Relaxed structures: MgZn2O3

In strained MgZn2O3, one Zn atom in 18 was replaced by Al or Fe. All runs used one cell of 54 atoms, in which the atoms and the lattice normal to the strained plane relaxed.

Al substituting for Zn in MgZn2O3 (I-4m2), under -2.4% of biaxial strain in the (001) plane, 1 in 18, relaxed in PBEsol:
{"group": "Imm2", "cell": {"a": 9.48, "b": 9.48, "c": 13.998}, "sites": [["Al", "2b", 0, 0.5, 0.6657], ["Mg", "2b", 0, 0.5, 0.3331], ["Mg", "4c", 0.1674, 0, 0.8335], ["Mg", "4d", 0, 0.1669, 0.3336], ["Mg", "8e", 0.1667, 0.3338, 0.833], ["O", "2a", 0, 0, 0.0836], ["O", "2a", 0, 0, 0.416], ["O", "2a", 0, 0, 0.751], ["O", "4c", 0.1534, 0.5, 0.5903], ["O", "4c", 0.1657, 0.5, 0.9151], ["O", "4c", 0.1668, 0.5, 0.2512], ["O", "4d", 0, 0.3335, 0.0835], ["O", "4d", 0, 0.3342, 0.4165], ["O", "4d", 0, 0.3485, 0.7435], ["O", "8e", 0.1665, 0.1668, 0.9158], ["O", "8e", 0.1671, 0.1673, 0.5835], ["O", "8e", 0.1673, 0.1667, 0.2509], ["Zn", "2b", 0, 0.5, 0.0003], ["Zn", "4c", 0.1655, 0, 0.1678], ["Zn", "4c", 0.1673, 0, 0.4994], ["Zn", "4d", 0, 0.1646, 0.6651], ["Zn", "4d", 0, 0.1676, 0.0005], ["Zn", "8e", 0.1658, 0.3341, 0.1671], ["Zn", "8e", 0.1667, 0.3325, 0.4997]]}

Fe substituting for Zn in MgZn2O3 (I-4m2), under -2.4% of biaxial strain in the (001) plane, 1 in 18, spin-polarized, relaxed in PBEsol:
{"group": "Imm2", "cell": {"a": 9.48, "b": 9.48, "c": 14.032}, "sites": [["Fe", "2b", 0, 0.5, 0.666], ["Mg", "2b", 0, 0.5, 0.3332], ["Mg", "4c", 0.1669, 0, 0.8334], ["Mg", "4d", 0, 0.1665, 0.333], ["Mg", "8e", 0.1675, 0.3335, 0.8339], ["O", "2a", 0, 0, 0.0835], ["O", "2a", 0, 0, 0.4159], ["O", "2a", 0, 0, 0.7509], ["O", "4c", 0.1636, 0.5, 0.5836], ["O", "4c", 0.1666, 0.5, 0.9161], ["O", "4c", 0.1668, 0.5, 0.251], ["O", "4d", 0, 0.3333, 0.4158], ["O", "4d", 0, 0.3333, 0.0835], ["O", "4d", 0, 0.3369, 0.7499], ["O", "8e", 0.1664, 0.1666, 0.9159], ["O", "8e", 0.1665, 0.167, 0.5836], ["O", "8e", 0.1672, 0.1664, 0.2506], ["Zn", "2b", 0, 0.5, 0.0003], ["Zn", "4c", 0.1663, 0, 0.167], ["Zn", "4c", 0.1665, 0, 0.5], ["Zn", "4d", 0, 0.1657, 0.6665], ["Zn", "4d", 0, 0.167, 0.0003], ["Zn", "8e", 0.1663, 0.3337, 0.1669], ["Zn", "8e", 0.1668, 0.3318, 0.4991]]}
